Relaxed structures: AgMnTe2

In AgMnTe2, every Mn atom was replaced by Ti or Cr. Each began in the structure of AgMnTe2, and the atoms and the lattice relaxed within its symmetry.

AgMnTe2 (Cm), spin-polarized, relaxed in PBEsol (GPAW):
{"group": "Cm", "cell": {"a": 6.978, "b": 4.059, "c": 7.36, "beta": 107.23}, "sites": [["Ag", "2a", 0.4931, 0.5, 0.9847], ["Mn", "2a", 0.3522, 0.5, 0.5576], ["Te", "2a", 0.0909, 0.5, 0.7671], ["Te", "2a", 0.121, 0, 0.3622]]}

AgTiTe2 (Cm), unstable to distortion according to a learned potential, relaxed in PBEsol (GPAW):
{"group": "Cm", "cell": {"a": 6.686, "b": 3.867, "c": 7.937, "beta": 106.26}, "sites": [["Ag", "2a", 0.0015, 0, 0.0041], ["Te", "2a", 0.3852, 0.5, 0.6568], ["Te", "2a", 0.4087, 0, 0.2252], ["Ti", "2a", 0.1474, 0, 0.4423]]}

AgCrTe2 (Cm), spin-polarized, not the ground state, relaxed in r2SCAN (VASP):
{"group": "Cm", "cell": {"a": 7.01, "b": 4.081, "c": 7.704, "beta": 107.88}, "sites": [["Ag", "2a", 0.0011, 0, 0.0073], ["Cr", "2a", 0.149, 0, 0.4451], ["Te", "2a", 0.3797, 0.5, 0.6407], ["Te", "2a", 0.4131, 0, 0.2353]]}

AgCrTe2 (Cm), spin-polarized, not the ground state, relaxed in PBEsol (GPAW):
{"group": "Cm", "cell": {"a": 6.854, "b": 4.01, "c": 7.537, "beta": 107.83}, "sites": [["Ag", "2a", 0.0017, 0, 0.0098], ["Cr", "2a", 0.1481, 0, 0.4426], ["Te", "2a", 0.379, 0.5, 0.6402], ["Te", "2a", 0.414, 0, 0.2358]]}
